Relaxed structures: LuScTa2O8

In LuScTa2O8, a fraction x of the Lu atoms was replaced by Y. Every composition used one cell of 24 atoms with 2 of these sites, and the atoms and the lattice relaxed.

YLuSc2Ta4O16 (C2), relaxed in PBEsol (VASP):
{"group": "C2", "cell": {"a": 7.529, "b": 10.695, "c": 6.812, "beta": 92.17}, "sites": [["Lu", "2a", 0, 0.882, 0], ["O", "4c", 0.0086, 0.7172, 0.758], ["O", "4c", 0.0091, 0.2175, 0.2546], ["O", "4c", 0.048, 0.9645, 0.7069], ["O", "4c", 0.0481, 0.4663, 0.204], ["O", "4c", 0.2076, 0.0394, 0.0373], ["O", "4c", 0.2117, 0.5394, 0.5373], ["O", "4c", 0.2359, 0.7787, 0.4913], ["O", "4c", 0.238, 0.2805, 0.9909], ["Sc", "4c", 0.2499, 0.6147, 0.2493], ["Ta", "2a", 0, 0.3514, 0], ["Ta", "2b", 0, 0.852, 0.5], ["Ta", "4c", 0.2494, 0.6482, 0.7506], ["Y", "2b", 0, 0.382, 0.5]]}
